Relaxed structures: TiPtNiZn

Films of TiPtNiZn with (100) faces were cut to different thicknesses. Each has the bulk's composition, and bare surfaces. The in-plane lattice was held at the bulk's, and all atoms relaxed.

TiPtNiZn (I-4m2), relaxed in r2SCAN+rVV10:
{"group": "I-4m2", "cell": {"a": 3.834, "c": 7.281}, "sites": [["Ni", "2d", 0, 0.5, 0.75], ["Pt", "2c", 0, 0.5, 0.25], ["Ti", "2a", 0, 0, 0], ["Zn", "2b", 0, 0, 0.5]]}

The (100) surface of TiPtNiZn (I-4m2), 3.8 Å film, relaxed in r2SCAN:
8
Lattice="7.2975 0 0 0 3.8492 0 0 0 14.9108" pbc="T T F"
Pt 2.039 0 6.343
Zn 7.002 1.925 6.267
Ti 3.88 1.925 6.702
Ni 5.323 0 6.947
Ni 1.674 1.925 7.964
Ti 0.231 0 8.209
Zn 3.354 0 8.644
Pt 5.688 1.925 8.568

The (100) surface of TiPtNiZn (I-4m2), 3.8 Å film, relaxed in PBEsol:
8
Lattice="7.3 0 0 0 3.8187 0 0 0 14.9108" pbc="T T F"
Zn 7.056 1.909 6.281
Pt 1.997 0 6.375
Ti 3.858 1.909 6.68
Ni 5.339 0 6.908
Ni 1.689 1.909 8.003
Ti 0.208 0 8.231
Pt 5.647 1.909 8.536
Zn 3.406 0 8.63

The (100) surface of TiPtNiZn (I-4m2), 3.8 Å film, relaxed in r2SCAN+rVV10:
8
Lattice="7.2808 0 0 0 3.8341 0 0 0 14.9108" pbc="T T F"
Zn 7.01 1.917 6.274
Pt 2.008 0 6.355
Ti 3.864 1.917 6.679
Ni 5.32 0 6.927
Ni 1.68 1.917 7.984
Ti 0.223 0 8.232
Zn 3.37 0 8.637
Pt 5.649 1.917 8.556

The (100) surface of TiPtNiZn (I-4m2), 5.7 Å film, relaxed in r2SCAN:
12
Lattice="7.2975 0 0 0 3.8492 0 0 0 16.8216" pbc="T T F"
Zn 7.262 1.925 6.305
Ti 3.717 1.925 6.428
Pt 1.795 0 6.594
Ni 5.352 0 6.643
Zn 3.64 0 8.411
Ti 7.286 0 8.411
Ni 2.045 1.925 8.411
Pt 5.508 1.925 8.411
Pt 1.795 0 10.228
Ni 5.352 0 10.179
Ti 3.717 1.925 10.393
Zn 7.262 1.925 10.517

The (100) surface of TiPtNiZn (I-4m2), 5.7 Å film, relaxed in PBEsol:
12
Lattice="7.3 0 0 0 3.8187 0 0 0 16.8216" pbc="T T F"
Zn 7.263 1.909 6.334
Ti 3.698 1.909 6.435
Pt 1.817 0 6.603
Ni 5.388 0 6.663
Zn 3.639 0 8.411
Ti 7.29 0 8.411
Ni 2.012 1.909 8.411
Pt 5.475 1.909 8.411
Pt 1.817 0 10.219
Ni 5.388 0 10.158
Ti 3.698 1.909 10.387
Zn 7.263 1.909 10.487

The (100) surface of TiPtNiZn (I-4m2), 5.7 Å film, relaxed in r2SCAN+rVV10:
12
Lattice="7.2808 0 0 0 3.8341 0 0 0 16.8216" pbc="T T F"
Zn 7.239 1.917 6.308
Ti 3.708 1.917 6.423
Pt 1.794 0 6.596
Ni 5.349 0 6.645
Zn 3.633 0 8.411
Ti 7.271 0 8.411
Ni 2.033 1.917 8.411
Pt 5.488 1.917 8.411
Pt 1.794 0 10.225
Ni 5.349 0 10.176
Ti 3.708 1.917 10.399
Zn 7.239 1.917 10.514

The (100) surface of TiPtNiZn (I-4m2), 7.6 Å film, relaxed in r2SCAN:
16
Lattice="7.2975 0 0 0 3.8492 0 0 0 18.7324" pbc="T T F"
Zn 7.203 1.925 6.261
Ti 3.763 1.925 6.456
Pt 1.838 0 6.558
Ni 5.361 0 6.645
Ti -0.001 0 8.307
Zn 3.649 0 8.429
Ni 1.904 1.925 8.375
Pt 5.472 1.925 8.439
Pt 1.824 0 10.293
Zn 0 1.925 10.303
Ni 5.552 0 10.358
Ti 3.648 1.925 10.425
Ni 1.713 1.925 12.088
Pt 5.487 1.925 12.174
Ti 0.114 0 12.276
Zn 3.555 0 12.472

The (100) surface of TiPtNiZn (I-4m2), 7.6 Å film, relaxed in PBEsol:
16
Lattice="7.3 0 0 0 3.8187 0 0 0 18.7324" pbc="T T F"
Zn 7.227 1.909 6.295
Ti 3.729 1.909 6.479
Pt 1.857 0 6.582
Ni 5.378 0 6.667
Ti 7.298 0 8.312
Zn 3.649 0 8.445
Ni 1.897 1.909 8.397
Pt 5.465 1.909 8.438
Pt 1.815 0 10.295
Ni 5.547 0 10.336
Zn 7.299 1.909 10.287
Ti 3.648 1.909 10.42
Ni 1.728 1.909 12.066
Pt 5.507 1.909 12.15
Ti 0.079 0 12.254
Zn 3.577 0 12.437

The (100) surface of TiPtNiZn (I-4m2), 7.6 Å film, relaxed in r2SCAN+rVV10:
16
Lattice="7.2808 0 0 0 3.8341 0 0 0 18.7324" pbc="T T F"
Zn 7.184 1.917 6.268
Ti 3.754 1.917 6.455
Pt 1.832 0 6.564
Ni 5.355 0 6.651
Ti 0.001 0 8.313
Zn 3.64 0 8.429
Ni 1.898 1.917 8.378
Pt 5.459 1.917 8.444
Pt 1.818 0 10.289
Zn 0 1.917 10.303
Ni 5.539 0 10.354
Ti 3.641 1.917 10.42
Ni 1.714 1.917 12.081
Pt 5.473 1.917 12.168
Ti 0.114 0 12.278
Zn 3.544 0 12.465
